Relaxed structures: SnGeCO

In SnGeCO, every Sn atom was replaced by Sr or Cd. Each began in the structure of SnGeCO, and the atoms and the lattice relaxed within its symmetry.

CdGeCO (P3m1), unstable to distortion according to a learned potential, relaxed in r2SCAN:
{"group": "P3m1", "cell": {"a": 3.533, "c": 5.65}, "sites": [["C", "1a", 0, 0, 0.3505], ["Cd", "1b", "1/3", "2/3", 0.4833], ["Ge", "1a", 0, 0, 0.0181], ["O", "1b", "1/3", "2/3", 0.9081]]}

CdGeCO (P3m1), unstable to distortion according to a learned potential, relaxed in PBEsol:
{"group": "P3m1", "cell": {"a": 3.517, "c": 5.612}, "sites": [["C", "1a", 0, 0, 0.3538], ["Cd", "1b", "1/3", "2/3", 0.483], ["Ge", "1a", 0, 0, 0.0158], ["O", "1b", "1/3", "2/3", 0.9074]]}

CdGeCO (P3m1), unstable to distortion according to a learned potential, relaxed in r2SCAN+rVV10:
{"group": "P3m1", "cell": {"a": 3.519, "c": 5.625}, "sites": [["C", "1a", 0, 0, 0.3504], ["Cd", "1b", "1/3", "2/3", 0.4851], ["Ge", "1a", 0, 0, 0.0167], ["O", "1b", "1/3", "2/3", 0.9078]]}

CdGeCO (P3m1), held on the lattice of SnGeCO, relaxed in r2SCAN:
{"group": "P3m1", "cell": {"a": 3.684, "c": 5.245}, "sites": [["C", "1a", 0, 0, 0.3674], ["Cd", "1b", "1/3", "2/3", 0.4711], ["Ge", "1a", 0, 0, 0.0045], ["O", "1b", "1/3", "2/3", 0.917]]}

CdGeCO (P3m1), held on the lattice of SnGeCO, relaxed in PBEsol:
{"group": "P3m1", "cell": {"a": 3.663, "c": 5.25}, "sites": [["C", "1a", 0, 0, 0.3694], ["Cd", "1b", "1/3", "2/3", 0.4713], ["Ge", "1a", 0, 0, 0.0031], ["O", "1b", "1/3", "2/3", 0.9161]]}

CdGeCO (P3m1), held on the lattice of SnGeCO, relaxed in r2SCAN+rVV10:
{"group": "P3m1", "cell": {"a": 3.671, "c": 5.226}, "sites": [["C", "1a", 0, 0, 0.3675], ["Cd", "1b", "1/3", "2/3", 0.4719], ["Ge", "1a", 0, 0, 0.0032], ["O", "1b", "1/3", "2/3", 0.9174]]}
